Relaxed structures: LiRh2Al

In LiRh2Al, every Al atom was replaced by Mg, Ga, In or Sn. Each began in the structure of LiRh2Al, and the atoms and the lattice relaxed within its symmetry.

LiRh2Al (Fm-3m), relaxed in optB86b-vdW (VASP):
{"group": "Fm-3m", "cell": {"a": 5.884}, "sites": [["Al", "4b", 0, 0, 0.5], ["Li", "4a", 0, 0, 0], ["Rh", "8c", 0.25, 0.25, 0.25]]}

LiRh2Al (Fm-3m), relaxed in GAM (VASP):
{"group": "Fm-3m", "cell": {"a": 5.942}, "sites": [["Al", "4b", 0, 0, 0.5], ["Li", "4a", 0, 0, 0], ["Rh", "8c", 0.25, 0.25, 0.25]]}

LiRh2Mg (Fm-3m), unstable to distortion according to a learned potential, relaxed in PBEsol (our DFT code):
{"group": "Fm-3m", "cell": {"a": 5.997}, "sites": [["Li", "4a", 0, 0, 0], ["Mg", "4b", 0, 0, 0.5], ["Rh", "8c", 0.25, 0.25, 0.25]]}

LiRh2Mg (Fm-3m), unstable to distortion according to a learned potential, relaxed in optB86b-vdW (VASP):
{"group": "Fm-3m", "cell": {"a": 6.032}, "sites": [["Li", "4a", 0, 0, 0], ["Mg", "4b", 0, 0, 0.5], ["Rh", "8c", 0.25, 0.25, 0.25]]}

LiRh2Mg (Fm-3m), unstable to distortion according to a learned potential, relaxed in GAM (VASP):
{"group": "Fm-3m", "cell": {"a": 6.156}, "sites": [["Li", "4a", 0, 0, 0], ["Mg", "4b", 0, 0, 0.5], ["Rh", "8c", 0.25, 0.25, 0.25]]}

LiRh2Mg (Fm-3m), unstable to distortion according to a learned potential, relaxed in HSE06 (our DFT code):
{"group": "Fm-3m", "cell": {"a": 6.011}, "sites": [["Li", "4a", 0, 0, 0], ["Mg", "4b", 0, 0, 0.5], ["Rh", "8c", 0.25, 0.25, 0.25]]}

LiRh2Ga (Fm-3m), relaxed in r2SCAN (our DFT code):
{"group": "Fm-3m", "cell": {"a": 5.89}, "sites": [["Ga", "4b", 0, 0, 0.5], ["Li", "4a", 0, 0, 0], ["Rh", "8c", 0.25, 0.25, 0.25]]}

LiRh2Ga (Fm-3m), relaxed in PBEsol (our DFT code):
{"group": "Fm-3m", "cell": {"a": 5.866}, "sites": [["Ga", "4b", 0, 0, 0.5], ["Li", "4a", 0, 0, 0], ["Rh", "8c", 0.25, 0.25, 0.25]]}

LiRh2Ga (Fm-3m), relaxed in GAM (VASP):
{"group": "Fm-3m", "cell": {"a": 5.983}, "sites": [["Ga", "4b", 0, 0, 0.5], ["Li", "4a", 0, 0, 0], ["Rh", "8c", 0.25, 0.25, 0.25]]}

LiRh2Ga (Fm-3m), relaxed in HSE06 (our DFT code):
{"group": "Fm-3m", "cell": {"a": 5.88}, "sites": [["Ga", "4b", 0, 0, 0.5], ["Li", "4a", 0, 0, 0], ["Rh", "8c", 0.25, 0.25, 0.25]]}

LiRh2In (Fm-3m), relaxed in r2SCAN (our DFT code):
{"group": "Fm-3m", "cell": {"a": 6.179}, "sites": [["In", "4b", 0, 0, 0.5], ["Li", "4a", 0, 0, 0], ["Rh", "8c", 0.25, 0.25, 0.25]]}

LiRh2In (Fm-3m), relaxed in PBEsol (our DFT code):
{"group": "Fm-3m", "cell": {"a": 6.147}, "sites": [["In", "4b", 0, 0, 0.5], ["Li", "4a", 0, 0, 0], ["Rh", "8c", 0.25, 0.25, 0.25]]}

LiRh2In (Fm-3m), relaxed in GAM (VASP):
{"group": "Fm-3m", "cell": {"a": 6.306}, "sites": [["In", "4b", 0, 0, 0.5], ["Li", "4a", 0, 0, 0], ["Rh", "8c", 0.25, 0.25, 0.25]]}

LiRh2In (Fm-3m), relaxed in HSE06 (our DFT code):
{"group": "Fm-3m", "cell": {"a": 6.166}, "sites": [["In", "4b", 0, 0, 0.5], ["Li", "4a", 0, 0, 0], ["Rh", "8c", 0.25, 0.25, 0.25]]}

LiRh2Sn (Fm-3m), relaxed in r2SCAN (our DFT code):
{"group": "Fm-3m", "cell": {"a": 6.144}, "sites": [["Li", "4a", 0, 0, 0], ["Rh", "8c", 0.25, 0.25, 0.25], ["Sn", "4b", 0, 0, 0.5]]}

LiRh2Sn (Fm-3m), relaxed in GAM (VASP):
{"group": "Fm-3m", "cell": {"a": 6.223}, "sites": [["Li", "4a", 0, 0, 0], ["Rh", "8c", 0.25, 0.25, 0.25], ["Sn", "4b", 0, 0, 0.5]]}

LiRh2Sn (Fm-3m), relaxed in HSE06 (our DFT code):
{"group": "Fm-3m", "cell": {"a": 6.117}, "sites": [["Li", "4a", 0, 0, 0], ["Rh", "8c", 0.25, 0.25, 0.25], ["Sn", "4b", 0, 0, 0.5]]}

LiRh2Ga (Fm-3m), held on the lattice of LiRh2Al, relaxed in r2SCAN (our DFT code):
{"group": "Fm-3m", "cell": {"a": 5.87}, "sites": [["Ga", "4b", 0, 0, 0.5], ["Li", "4a", 0, 0, 0], ["Rh", "8c", 0.25, 0.25, 0.25]]}

LiRh2Ga (Fm-3m), held on the lattice of LiRh2Al, relaxed in PBEsol (our DFT code):
{"group": "Fm-3m", "cell": {"a": 5.851}, "sites": [["Ga", "4b", 0, 0, 0.5], ["Li", "4a", 0, 0, 0], ["Rh", "8c", 0.25, 0.25, 0.25]]}

LiRh2Ga (Fm-3m), held on the lattice of LiRh2Al, relaxed in GAM (VASP):
{"group": "Fm-3m", "cell": {"a": 5.942}, "sites": [["Ga", "4b", 0, 0, 0.5], ["Li", "4a", 0, 0, 0], ["Rh", "8c", 0.25, 0.25, 0.25]]}

LiRh2Ga (Fm-3m), held on the lattice of LiRh2Al, relaxed in HSE06 (our DFT code):
{"group": "Fm-3m", "cell": {"a": 5.851}, "sites": [["Ga", "4b", 0, 0, 0.5], ["Li", "4a", 0, 0, 0], ["Rh", "8c", 0.25, 0.25, 0.25]]}
